Relaxed structures: GeSb2SeTe3

Biaxial strain was applied to a sheet of GeSb2SeTe3 in its plane. Positive strain is tensile. Only the atoms relaxed in the strained cells.

A sheet of GeSb2SeTe3, -1.5% biaxial strain in its plane, relaxed in PBEsol (VASP):
7
Lattice="-4.0759 0 0 2.0379 -3.5298 0 0 0 23.754" pbc="T T F"
Te 0 0 6.454
Sb 0 -2.353 8.226
Se -2.038 -1.177 10.044
Sb 0 0 11.868
Te 0 -2.353 13.673
Ge -2.038 -1.177 15.808
Te 0 0 17.264

A sheet of GeSb2SeTe3, +1.5% biaxial strain in its plane, relaxed in PBEsol (VASP):
7
Lattice="-4.2 0 0 2.1 -3.6373 0 0 0 23.754" pbc="T T F"
Te 0 0 6.618
Sb 0 -2.425 8.339
Se -2.1 -1.212 10.095
Sb 0 0 11.863
Te 0 -2.425 13.611
Ge -2.1 -1.212 15.702
Te 0 0 17.11

A sheet of GeSb2SeTe3, +3% biaxial strain in its plane, relaxed in PBEsol (VASP):
7
Lattice="-4.2621 0 0 2.1311 -3.6911 0 0 0 23.754" pbc="T T F"
Te 0 0 6.709
Sb 0 -2.461 8.398
Se -2.131 -1.23 10.124
Sb 0 0 11.852
Te 0 -2.461 13.569
Ge -2.131 -1.23 15.652
Te 0 0 17.033
